Relaxed structures: InSnBi

Biaxial strain was applied to InSnBi in the (010) plane. Positive strain is tensile. Indices refer to the conventional cell of the ordered crystal (Pnma). The atoms and the rest of the lattice relaxed, so that the only stress is the imposed one.

InSnBi (Pnma), unstable to distortion according to a learned potential, relaxed in PBEsol (VASP):
{"group": "Pnma", "cell": {"a": 9.113, "b": 3.311, "c": 11.254}, "sites": [["Bi", "4c", 0.2001, 0.75, 0.593], ["In", "4c", 0.0437, 0.25, 0.8697], ["Sn", "4c", 0.1339, 0.25, 0.3457]]}

InSnBi (Pnma), +0.5% biaxial strain in the (010) plane, relaxed in r2SCAN (VASP):
{"group": "Pnma", "cell": {"a": 9.717, "b": 3.265, "c": 11.208}, "sites": [["Bi", "4c", 0.1965, 0.75, 0.589], ["In", "4c", 0.0616, 0.25, 0.8771], ["Sn", "4c", 0.1153, 0.25, 0.3338]]}

InSnBi (Pnma), +0.5% biaxial strain in the (010) plane, relaxed in PBEsol (VASP):
{"group": "Pnma", "cell": {"a": 9.162, "b": 3.292, "c": 11.311}, "sites": [["Bi", "4c", 0.1992, 0.75, 0.5932], ["In", "4c", 0.0448, 0.25, 0.8703], ["Sn", "4c", 0.1331, 0.25, 0.3451]]}

InSnBi (Pnma), +1% biaxial strain in the (010) plane, relaxed in r2SCAN (VASP):
{"group": "Pnma", "cell": {"a": 9.765, "b": 3.255, "c": 11.263}, "sites": [["Bi", "4c", 0.1967, 0.75, 0.5891], ["In", "4c", 0.0629, 0.25, 0.8776], ["Sn", "4c", 0.1141, 0.25, 0.333]]}

InSnBi (Pnma), +1% biaxial strain in the (010) plane, relaxed in PBEsol (VASP):
{"group": "Pnma", "cell": {"a": 9.208, "b": 3.278, "c": 11.368}, "sites": [["Bi", "4c", 0.1982, 0.75, 0.5929], ["In", "4c", 0.0456, 0.25, 0.8711], ["Sn", "4c", 0.1325, 0.25, 0.3442]]}

InSnBi (Pnma), +1.5% biaxial strain in the (010) plane, relaxed in r2SCAN (VASP):
{"group": "Pnma", "cell": {"a": 9.814, "b": 3.239, "c": 11.319}, "sites": [["Bi", "4c", 0.1975, 0.75, 0.5889], ["In", "4c", 0.0649, 0.25, 0.8789], ["Sn", "4c", 0.1122, 0.25, 0.3307]]}

InSnBi (Pnma), +1.5% biaxial strain in the (010) plane, relaxed in PBEsol (VASP):
{"group": "Pnma", "cell": {"a": 9.254, "b": 3.269, "c": 11.424}, "sites": [["Bi", "4c", 0.198, 0.75, 0.5927], ["In", "4c", 0.0468, 0.25, 0.8716], ["Sn", "4c", 0.1315, 0.25, 0.3439]]}

InSnBi (Pnma), +1.5% biaxial strain in the (010) plane, other dimensions held, relaxed in r2SCAN (VASP):
{"group": "Pnma", "cell": {"a": 9.813, "b": 3.274, "c": 11.319}, "sites": [["Bi", "4c", 0.1968, 0.75, 0.5892], ["In", "4c", 0.0621, 0.25, 0.8763], ["Sn", "4c", 0.1136, 0.25, 0.3352]]}

InSnBi (Pnma), +1.5% biaxial strain in the (010) plane, other dimensions held, relaxed in PBEsol (VASP):
{"group": "Pnma", "cell": {"a": 9.254, "b": 3.309, "c": 11.424}, "sites": [["Bi", "4c", 0.1984, 0.75, 0.5935], ["In", "4c", 0.0448, 0.25, 0.8697], ["Sn", "4c", 0.1328, 0.25, 0.3461]]}
